Monoclinic TiPt2S6 from first principles

This crystal was modelled from SnPt2S6 (C2/m) by replacing Sn by Ti.

We optimised the atoms and lattice with plane-wave r2SCAN+D3(BJ), keeping the symmetry. For comparison we relaxed it with the hybrid HSE06+D3(BJ) and rVV10.

Computing times, on virtual CPUs of a shared AMD EPYC server
Method | k-points | One run
r2SCAN+D3(BJ) | 9×9×9 | 3 min on 1 CPU
rVV10 | 9×9×9 | 2.4 min on 1 CPU
r2SCAN | 9×9×9 | 73 s on 2 CPUs
HSE06+D3(BJ) | 9×9×9 | 73 s on 16 CPUs
One run is the wall time to compute the 9-atom cell from scratch, at fixed geometry with those k-points, plus any analysis of its bands, orbitals and charges, which differs between methods.

A machine-learned potential finds that this structure, once disturbed, distorts and gains at least 15 meV per atom. Spin-orbit coupling is left out of the properties listed below, though the crystal holds Pt. The formation energy's elemental references include the S8 molecule. HSE06+D3(BJ): In tests on layered crystals, this functional made a layer's own lattice about 1% too small, and put the layers about 3% too close.

Property | Method and value
Band gap (eV) | r2SCAN+D3(BJ) gives 0.72, HSE06+D3(BJ) gives 1.21, rVV10 gives 0.51
Formation energy (eV/atom) | r2SCAN+D3(BJ) gives −0.829, HSE06+D3(BJ) gives −0.830, rVV10 gives −0.741
Volume per atom (Å³) | r2SCAN+D3(BJ) gives 19.63, HSE06+D3(BJ) gives 18.54, rVV10 gives 20.29
Harmonic-mean hole mass (m_e) | r2SCAN+D3(BJ) gives 1.19

In r2SCAN+D3(BJ) the valence edge is mainly S p and Pt d; the conduction edge is mainly Ti d.

At 0 K, r2SCAN+D3(BJ) finds it unstable, with imaginary vibration at the zone centre (down to 130i cm⁻¹).

data_TiPt2S6
_symmetry_space_group_name_H-M 'C2/m'
_symmetry_Int_Tables_number 12
_cell_length_a 11.571
_cell_length_b 3.492
_cell_length_c 9.763
_cell_angle_alpha 90
_cell_angle_beta 116.41
_cell_angle_gamma 90
loop_
_atom_site_label
_atom_site_fract_x
_atom_site_fract_y
_atom_site_fract_z
S1 0.0058 0 0.2525
S2 0.3192 0 0.4193
S3 0.6634 0 0.0823
Ti1 0 0 0
Pt1 0.6636 0 0.3294